Relaxed structures: BaZn3P3

One point defect at a time was put into BaZn3P3: P vacancy; P-on-Zn antisite. The perfect cell has 28 atoms. Its lattice was held, and the atoms relaxed.

BaZn3P3 (Pm-3n), relaxed in r2SCAN:
{"group": "Pm-3n", "cell": {"a": 6.693}, "sites": [["Ba", "2a", 0, 0, 0], ["P", "6d", 0, 0.25, 0.5], ["Zn", "6c", 0, 0.5, 0.25]]}

BaZn3P3 (Pm-3n), relaxed in PBEsol:
{"group": "Pm-3n", "cell": {"a": 6.638}, "sites": [["Ba", "2a", 0, 0, 0], ["P", "6d", 0, 0.25, 0.5], ["Zn", "6c", 0, 0.5, 0.25]]}

BaZn3P3 (Pm-3n), relaxed in r2SCAN+SOC:
{"group": "Pm-3n", "cell": {"a": 6.693}, "sites": [["Ba", "2a", 0, 0, 0], ["P", "6d", 0, 0.25, 0.5], ["Zn", "6c", 0, 0.5, 0.25]]}

A neutral P vacancy in BaZn3P3 (Pm-3n), 28-atom cell, relaxed in r2SCAN:
{"group": "I-42m", "cell": {"a": 9.466, "c": 13.386}, "sites": [["Ba", "8i", 0.2369, 0.2369, 0.1372], ["P", "2a", 0, 0, 0], ["P", "4e", 0, 0, 0.2438], ["P", "16j", 0.1145, 0.3599, 0.3771], ["Zn", "4c", 0, 0.5, 0], ["Zn", "4d", 0, 0.5, 0.25], ["Zn", "8i", 0.106, 0.106, 0.3848], ["Zn", "8i", 0.1323, 0.1323, 0.8775]]}

A neutral P vacancy in BaZn3P3 (Pm-3n), 28-atom cell, relaxed in PBEsol:
{"group": "I-42m", "cell": {"a": 9.388, "c": 13.277}, "sites": [["Ba", "8i", 0.2354, 0.2354, 0.1421], ["P", "2a", 0, 0, 0], ["P", "4e", 0, 0, 0.2417], ["P", "16j", 0.1121, 0.3559, 0.3772], ["Zn", "4c", 0, 0.5, 0], ["Zn", "4d", 0, 0.5, 0.25], ["Zn", "8i", 0.1006, 0.1006, 0.3912], ["Zn", "8i", 0.1338, 0.1338, 0.8782]]}

A neutral P vacancy in BaZn3P3 (Pm-3n), 28-atom cell, relaxed in r2SCAN+SOC:
{"group": "I-42m", "cell": {"a": 9.465, "c": 13.386}, "sites": [["Ba", "8i", 0.2371, 0.2371, 0.137], ["P", "2a", 0, 0, 0], ["P", "4e", 0, 0, 0.2437], ["P", "16j", 0.1145, 0.36, 0.3771], ["Zn", "4c", 0, 0.5, 0], ["Zn", "4d", 0, 0.5, 0.25], ["Zn", "8i", 0.1062, 0.1062, 0.3845], ["Zn", "8i", 0.1323, 0.1323, 0.8775]]}

A neutral P-on-Zn antisite in BaZn3P3 (Pm-3n), 28-atom cell, relaxed in r2SCAN:
{"group": "I-42m", "cell": {"a": 9.466, "c": 13.386}, "sites": [["Ba", "8i", 0.2407, 0.2407, 0.8806], ["P", "2b", 0, 0, 0.5], ["P", "4c", 0, 0.5, 0], ["P", "4d", 0, 0.5, 0.25], ["P", "8i", 0.1222, 0.1222, 0.607], ["P", "8i", 0.1252, 0.1252, 0.1323], ["Zn", "2a", 0, 0, 0], ["Zn", "4e", 0, 0, 0.2577], ["Zn", "16j", 0.1239, 0.3741, 0.1231]]}

A neutral P-on-Zn antisite in BaZn3P3 (Pm-3n), 28-atom cell, relaxed in PBEsol:
{"group": "I-42m", "cell": {"a": 9.388, "c": 13.277}, "sites": [["Ba", "8i", 0.2382, 0.2382, 0.8838], ["P", "2b", 0, 0, 0.5], ["P", "4c", 0, 0.5, 0], ["P", "4d", 0, 0.5, 0.25], ["P", "8i", 0.1229, 0.1229, 0.6081], ["P", "8i", 0.1246, 0.1246, 0.132], ["Zn", "2a", 0, 0, 0], ["Zn", "4e", 0, 0, 0.2584], ["Zn", "16j", 0.1244, 0.3744, 0.1237]]}

A neutral P-on-Zn antisite in BaZn3P3 (Pm-3n), 28-atom cell, relaxed in r2SCAN+SOC:
{"group": "I-42m", "cell": {"a": 9.465, "c": 13.386}, "sites": [["Ba", "8i", 0.2408, 0.2408, 0.8804], ["P", "2b", 0, 0, 0.5], ["P", "4c", 0, 0.5, 0], ["P", "4d", 0, 0.5, 0.25], ["P", "8i", 0.1222, 0.1222, 0.6071], ["P", "8i", 0.1252, 0.1252, 0.1323], ["Zn", "2a", 0, 0, 0], ["Zn", "4e", 0, 0, 0.2577], ["Zn", "16j", 0.1239, 0.3741, 0.1231]]}
